Computed properties of Ta4WMoPt2 (Amm2)

Ta4WMoPt2 was built from Ta4WMoRu2 (Amm2; itself made from TaRu by substitution) by replacing Ru by Pt.

The geometry is from r2SCAN (our DFT code, 500 eV cutoff) under symmetry constraints. Single-point runs followed with the hybrid HSE06 (our DFT code) and the hybrid HSE12s+SOC (our DFT code). Values from PBEsol (our DFT code) follow a separate relaxation.

Computing times, on virtual CPUs of a shared AMD EPYC server
Method | k-points | One run
r2SCAN (our DFT code) | 12×7×7 | 1.9 min on 1 CPU
PBEsol (our DFT code) | 12×7×7 | 94 s on 1 CPU
LAK (VASP) | 12×7×7 | not given
HSE06 (our DFT code) | 10×6×6 | 83 s on 8 CPUs
HSE12s+SOC (our DFT code) | 10×6×6 | 5.4 min on 16 CPUs
PBEsol+DMFT (w2dynamics) | 10×6×6 | not given
One run is the wall time to compute the 8-atom cell from scratch, at fixed geometry with those k-points, plus any analysis of its bands, orbitals and charges, which differs between methods. DMFT's k-points and times are for primitive cells, which can have fewer atoms, and one run covers its bands and all the iterations of its loop.

A machine-learned potential finds that this structure, once disturbed, distorts and gains at least 7 meV per atom. HSE06 tends to make a metal's bands too wide and its moments too large, so a GGA is often nearer to measurement. HSE12s+SOC tends to make a metal's bands too wide and its moments too large, so a GGA is often nearer to measurement. HSE12s is a refit of the screened hybrid HSE06, with more exact exchange of half the range. The density of states is a broadened average over interpolated bands, and can be 20% or more from the value at the Fermi level itself.

The crystal is orthorhombic (Amm2). Its primitive cell in POSCAR format:
Ta4WMoPt2
1.0
3.282 0 0
0 3.0928 6.6059
0 -3.0928 6.6059
Mo Pt Ta W
1 2 4 1
Direct
0 0.7491 0.7491
0 0.9886 0.9886
0 0.2609 0.2609
0.5 0.8746 0.3759
0.5 0.1245 0.625
0.5 0.3759 0.8746
0.5 0.625 0.1245
0 0.5013 0.5013

At 0 K, PBEsol finds no imaginary vibration at the zone centre, though the machine-learned potential PET-OMAD-S finds it unstable, with imaginary vibration in a supercell of 32 atoms (down to 80i cm⁻¹).

Property | Method and value
Formation energy (eV/atom) | r2SCAN gives −0.344, PBEsol gives −0.311
Volume per atom (Å³) | r2SCAN gives 16.76, PBEsol gives 16.47
Bulk modulus (GPa) | PBEsol gives 252
Density of states at E_F (states/eV per atom) | r2SCAN gives 0.66, HSE06 gives 0.49, PBEsol gives 0.77, HSE12s+SOC gives 0.49
Shear modulus (GPa) | PBEsol gives 80
Debye temperature from elasticity (K) | PBEsol gives 280

It has no band gap in r2SCAN. It has none in HSE06 or HSE12s+SOC either. Dynamical mean-field theory (PBEsol+DMFT in w2dynamics; U = 3.2 eV and J = 0.53 eV on Mo d) describes the paramagnet at 600 K. Such results depend on U and J. The paramagnet is a Fermi liquid. It has a mass enhancement of 1.0 and no large unscreened d moment.